Computed properties of Rb2GeF4Br2 (I4/mmm)

The starting structure is a calculated one, made by putting other elements into a structure from the Materials Project or the Crystallography Open Database and relaxing it with the learned potential PET-OMat.

Method
The geometry is from r2SCAN (our DFT code, 500 eV cutoff) under symmetry constraints. Single-point runs followed with the hybrid HSE06 (our DFT code). Values from PBEsol (our DFT code) and the machine-learned potential PET-MAD-S 1.6+D3(BJ) follow a separate relaxation.

Computing times, on virtual CPUs of a shared AMD EPYC server
Method | k-points | One run
r2SCAN (our DFT code) | 5×5×5 | 38 s on 1 CPU
PBEsol (our DFT code) | 5×5×5 | 17 s on 1 CPU
r2SCAN+rVV10 (our DFT code) | 5×5×5 | 23 s on 1 CPU
MVS (VASP) | 5×5×5 | not given
B3PW91 (VASP) | 3×3×3 | not given
HSE06 (our DFT code) | 3×3×3 | 39 s on 1 CPU
HSE06+BSE (VASP) | 4×4×4 | not given
PET-MAD-S 1.6+D3(BJ) | n/a | under 1 s on 1 CPU
One run is the wall time to compute the 9-atom cell from scratch, at fixed geometry with those k-points, plus any analysis of its bands, orbitals and charges, which differs between methods. The time of a method with +BSE in its name includes its semilocal bands and screening, but not the run whose gap it borrows.

The formation energy's elemental references include the Br2 molecule.

Properties
Property | Method and value
Band gap (eV) | r2SCAN gives 4.46, HSE06 gives 5.30, PBEsol gives 3.76
Formation energy (eV/atom) | r2SCAN gives −2.440, PBEsol gives −2.264, PET-MAD-S 1.6+D3(BJ) gives −2.486
Volume per atom (Å³) | r2SCAN gives 24.99, PBEsol gives 24.88, PET-MAD-S 1.6+D3(BJ) gives 24.29
Mean static permittivity | r2SCAN gives 4.6, PBEsol gives 5.0
Bulk modulus (GPa) | PBEsol gives 15, PET-MAD-S 1.6+D3(BJ) gives 20
Harmonic-mean electron mass (m_e) | r2SCAN gives 0.618, PBEsol gives 0.618
Harmonic-mean hole mass (m_e) | r2SCAN gives 3.37, PBEsol gives 3.41
Mean electronic permittivity | r2SCAN gives 2.26, PBEsol gives 2.37

In r2SCAN the gap is indirect; the valence edge is mainly Br p. Excitons were added by the Bethe-Salpeter equation (HSE06+BSE, in VASP), on PBEsol bands moved rigidly to the gap of HSE06. In tests, such excitons' binding energies lay up to 35% above those of published calculations. The ions are held still. In a polar crystal their screening weakens the real binding, at times severalfold if it is well under 1 eV. The equation's k-mesh and limited bands can put its refractive index 5% off, or 10% near the absorption edge. HSE06's gap is often 1 to 3 eV too narrow in a wide-gap crystal, and about 1 eV in a thin film, which puts the excitons too low by as much, and an index up to 15% too high. In HSE06+BSE, the lowest direct exciton's binding energy is 2.09 eV, the lowest bright exciton's energy is 4.08 eV and the mean refractive index at 589 nm is 1.69. The binding energy counts from the smallest direct gap, and that exciton is dark or weak.

Stability
At 0 K, r2SCAN finds no imaginary vibration at the zone centre.

Structure
Tetragonal, I4/mmm (No. 139), with a = 7.091 Å, c = 8.946 Å
F 8i (0, 0.254, 0)
Ge 2a (0, 0, 0)
Br 4e (0, 0, 0.277)
Rb 4d (0, 1/2, 1/4)

Rb has 4 F at 2.83 Å; Ge has 2 Br at 2.48 and 4 F at 1.80 Å.